Trigonal VNbS2Se2 from first principles

VNbS2Se2 was modelled from VSnS2Se2 (P-3m1; itself made from SnS2 by substitution) by replacing Sn by Nb.

Method
VASP relaxed the cell in rev-vdW-DF2, with PBE PAW potentials (S, V_sv, Se, Nb_sv), a 500 eV cutoff, Gaussian smearing of 0.1 eV. That geometry also served for r2SCAN (VASP) and all-electron LDA (FLEUR).

Computing times, on virtual CPUs of a shared Intel Xeon server
Method | k-points | One run
rev-vdW-DF2 (VASP) | 12×12×3 | not given
LDA (FLEUR) | 12×12×3 | 9.4 min on 4 CPUs
r2SCAN (VASP) | 12×12×3 | not given
One run is the wall time to compute the 6-atom cell from scratch, at fixed geometry with those k-points, plus any analysis of its bands, orbitals and charges, which differs between methods.

The formation energy's elemental references include the S8 molecule. The density of states is a broadened average over interpolated bands, and can be 20% or more from the value at the Fermi level itself. The spins were started parallel, and another order may lie lower.

Structure
The crystal is trigonal (P-3m1). Its primitive cell in POSCAR format:
VNbS2Se2
1.0
1.6692 -2.8911 0
1.6692 2.8911 0
0 0 11.971
S V Se Nb
2 1 2 1
Direct
0.3333 0.6667 0.3699
0.6667 0.3333 0.6301
0 0 0
0.6667 0.3333 0.131
0.3333 0.6667 0.869
0 0 0.5

Properties
Formation energy (eV/atom): rev-vdW-DF2 gives −0.952
Spin moment per atom (μB): rev-vdW-DF2 gives 0.09, r2SCAN gives 0.20, LDA gives 0.00
Volume per atom (Å³): rev-vdW-DF2 gives 19.26
Density of states at E_F (states/eV per atom): rev-vdW-DF2 gives 0.60, r2SCAN gives 0.54, LDA gives 0.68

It has no band gap in rev-vdW-DF2, and the states at the Fermi level are mainly V d and Nb d.